Relaxed structures: InGaAsBi

Films of InGaAsBi with (11-20) faces were cut to different thicknesses. Each has the bulk's composition, and bare surfaces. Indices refer to the conventional cell of the ordered crystal (R3m). The in-plane lattice was held at the bulk's, and all atoms relaxed.

InGaAsBi (R3m), relaxed in r2SCAN:
{"group": "R3m", "cell": {"a": 4.403, "c": 21.555}, "sites": [["As", "3a", 0, 0, 0.3792], ["Bi", "3a", 0, 0, 0.871], ["Ga", "3a", 0, 0, 0.4933], ["In", "3a", 0, 0, 0.0064]]}

The (11-20) surface of InGaAsBi (R3m), 6.6 Å film, relaxed in r2SCAN:
12
Lattice="7.6224 0.0034 0 -2.5473 7.1894 0 0 0 17.3898" pbc="T T F"
Bi 3.654 2.698 6.17
As -1.18 6.337 6.318
Ga 3.514 0.082 6.911
In 6.257 3.777 6.922
As 0.269 2.614 8.695
Ga 2.667 3.332 8.695
Bi 2.667 6.108 8.695
In -2.186 7.11 8.695
Ga 3.514 0.082 10.479
In 6.257 3.777 10.468
As -1.18 6.337 11.072
Bi 3.654 2.698 11.219

The (11-20) surface of InGaAsBi (R3m), 8.8 Å film, relaxed in r2SCAN:
16
Lattice="7.6224 0.0034 0 -2.5473 7.1894 0 0 0 19.5847" pbc="T T F"
Bi 3.671 2.679 6.076
As -1.178 6.334 6.327
Ga 3.475 0.125 7.007
In 6.177 3.809 7.058
Ga 2.55 3.43 8.482
In -2.284 7.17 8.594
As 0.216 2.654 8.752
Bi 2.589 6.163 8.805
Bi 3.862 2.569 10.779
As -1.058 6.249 10.833
In -1.01 3.576 10.991
Ga 1.276 7.024 11.103
In 7.451 0.215 12.526
Ga 2.201 3.72 12.578
As 0.095 2.739 13.258
Bi 2.398 6.273 13.508

The (11-20) surface of InGaAsBi (R3m), 11.0 Å film, relaxed in r2SCAN:
20
Lattice="7.6224 0.0034 0 -2.5473 7.1894 0 0 0 21.7797" pbc="T T F"
Bi 3.626 2.72 6.119
As -1.237 6.355 6.347
Ga 3.435 0.139 6.944
In 6.158 3.823 7.043
Ga 2.552 3.44 8.561
As 0.213 2.652 8.715
Bi 2.58 6.176 8.688
In -2.297 7.169 8.657
Bi 3.808 2.629 10.89
In -1.031 3.58 10.89
As -1.103 6.267 10.89
Ga 1.221 7.082 10.89
As 0.213 2.652 13.065
Bi 2.58 6.176 13.092
In -2.297 7.169 13.123
Ga 2.552 3.44 13.218
In 6.158 3.823 14.737
Ga 3.435 0.139 14.836
As -1.237 6.355 15.433
Bi 3.626 2.72 15.66

The (11-20) surface of InGaAsBi (R3m), 13.2 Å film, relaxed in r2SCAN:
24
Lattice="7.6224 0.0034 0 -2.5473 7.1894 0 0 0 23.9746" pbc="T T F"
Bi 3.626 2.713 6.076
As -1.238 6.359 6.35
Ga 3.428 0.15 6.967
In 6.137 3.828 7.056
Ga 2.512 3.456 8.486
In -2.321 7.187 8.638
As 0.185 2.668 8.745
Bi 2.56 6.185 8.732
Bi 3.798 2.637 10.788
In -1.058 3.589 10.948
As -1.102 6.269 10.86
Ga 1.213 7.1 10.952
Ga 2.486 3.506 13.022
In -2.332 7.183 13.026
As 0.171 2.674 13.115
Bi 2.524 6.232 13.186
Bi 3.834 2.59 15.242
As -1.088 6.263 15.23
In -1.048 3.593 15.336
Ga 1.238 7.051 15.489
In 7.411 0.233 16.919
Ga 2.154 3.745 17.007
As 0.036 2.764 17.625
Bi 2.352 6.307 17.899

The (11-20) surface of InGaAsBi (R3m), 13.2 Å film, relaxed in PBEsol:
24
Lattice="7.5897 0.0005 0 -2.5391 7.1663 0 0 0 23.9746" pbc="T T F"
Bi 3.617 2.692 6.085
As -1.241 6.337 6.365
Ga 3.413 0.147 7.012
In 6.097 3.816 7.097
Ga 2.501 3.441 8.473
In -2.31 7.162 8.65
As 0.183 2.655 8.763
Bi 2.553 6.157 8.768
Bi 3.78 2.636 10.772
As -1.102 6.25 10.863
In -1.056 3.581 10.954
Ga 1.206 7.085 10.973
Ga 2.475 3.502 13.001
In -2.325 7.164 13.021
As 0.168 2.666 13.112
Bi 2.51 6.219 13.203
Bi 3.823 2.574 15.206
As -1.086 6.238 15.212
In -1.041 3.578 15.324
Ga 1.232 7.024 15.502
In 7.366 0.233 16.877
Ga 2.144 3.731 16.962
As 0.029 2.754 17.609
Bi 2.348 6.275 17.889
